Trigonal LaV2BiO6 from first principles

This crystal was derived from LaTi2BiO6 (R32; itself made from LaAlO3 by substitution) by replacing Ti by V.

VASP relaxed the cell in PBEsol, with PBE PAW potentials (O, V_sv, La, Bi_d), a 520 eV cutoff, Gaussian smearing of 0.1 eV. A copy was also relaxed with the machine-learned potential CHGNet 0.3.0.

Computing times, on virtual CPUs of a shared server
Method | k-points | One run
PBEsol (VASP) | 7×7×7 | 4.2 min on 2 CPUs
CHGNet 0.3.0 | n/a | under 1 s on 1 CPU
One run is the wall time to compute the 10-atom cell from scratch, at fixed geometry with those k-points, plus any analysis of its bands, orbitals and charges, which differs between methods.

A machine-learned potential finds that this structure, once disturbed, distorts and gains at least 26 meV per atom. PBEsol often misses the gap of magnetic compounds like this one. The density of states is a broadened average over interpolated bands, and can be 20% or more from the value at the Fermi level itself. Bulk LaV2BiO6 was computed with parallel spins. At its relaxed geometry under PBEsol, one antiparallel start ends about 30 meV per magnetic atom higher, and no other order was tried.

Formation energy (eV/atom): PBEsol gives −2.416
Spin moment per atom (μB): PBEsol gives 0.39
Volume per atom (Å³): PBEsol gives 11.65, CHGNet 0.3.0 gives 12.56
Density of states at E_F (states/eV per atom): PBEsol gives 0.61

It has no band gap in PBEsol, and the states at the Fermi level are mainly V d.

At 0 K, CHGNet 0.3.0 finds it unstable, with imaginary vibration at the zone centre (down to 52i cm⁻¹).

data_LaV2BiO6
_symmetry_space_group_name_H-M 'R32'
_symmetry_Int_Tables_number 155
_cell_length_a 5.549
_cell_length_b 5.549
_cell_length_c 13.105
_cell_angle_alpha 90
_cell_angle_beta 90
_cell_angle_gamma 120
loop_
_atom_site_label
_atom_site_fract_x
_atom_site_fract_y
_atom_site_fract_z
O1 0 0.4248 0
O2 0 0.5688 0.5
V1 0 0 0.2486
La1 0 0 0.5
Bi1 0 0 0